Computed properties of CoNi2Al6 (I4/mmm)

CoNi2Al6 was derived from CoNi2Si6 (I4/mmm; itself made from NiSi2 by substitution) by replacing Si by Al.

Method
We optimised the atoms and lattice with plane-wave PBEsol in GPAW, keeping the symmetry. For comparison we relaxed it with the machine-learned potential SevenNet-0 and PW91 (VASP).

Computing times, on virtual CPUs of a shared server
Method | k-points | One run
PBEsol (GPAW) | 8×8×8 | 5.1 min on 8 CPUs
PW91 (VASP) | 8×8×8 | not given
r2SCAN+rVV10 (VASP) | 8×8×8 | not given
SevenNet-0 | n/a | under 1 s on 1 CPU
One run is the wall time to compute the 9-atom cell from scratch, at fixed geometry with those k-points, plus any analysis of its bands, orbitals and charges, which differs between methods.

The density of states is a broadened average over interpolated bands, and can be 20% or more from the value at the Fermi level itself. The properties listed below are for a state with no moment on Co or Ni.

Structure
The crystal is tetragonal (I4/mmm). Its primitive cell in JSON:
{"lattice_angstrom": [[0.0, -3.9803, 0.0], [-3.9803, 0.0, 0.0], [1.9901, -1.9901, -8.4623]], "species": ["Al", "Al", "Al", "Al", "Al", "Al", "Co", "Ni", "Ni"], "fractional": [[0.5823, 0.9177, 0.8354], [0.4177, 0.0823, 0.1646], [0.9177, 0.5823, 0.1646], [0.75, 0.75, 0.5], [0.25, 0.25, 0.5], [0.0823, 0.4177, 0.8354], [0.0, 0.0, 0.0], [0.6673, 0.3327, 0.6653], [0.3327, 0.6673, 0.3347]]}

Properties
Property | Method and value
Formation energy (eV/atom) | PBEsol gives −0.382, SevenNet-0 gives −0.492, PW91 gives −0.438
Volume per atom (Å³) | PBEsol gives 14.90, SevenNet-0 gives 14.92, PW91 gives 15.23
Bulk modulus (GPa) | SevenNet-0 gives 131
Density of states at E_F (states/eV per atom) | PBEsol gives 0.54, PW91 gives 0.55

It has no band gap in PBEsol, and the states at the Fermi level are mainly Co d and Ni d.

Stability
At 0 K, SevenNet-0 finds no imaginary vibration in a supercell of 36 atoms.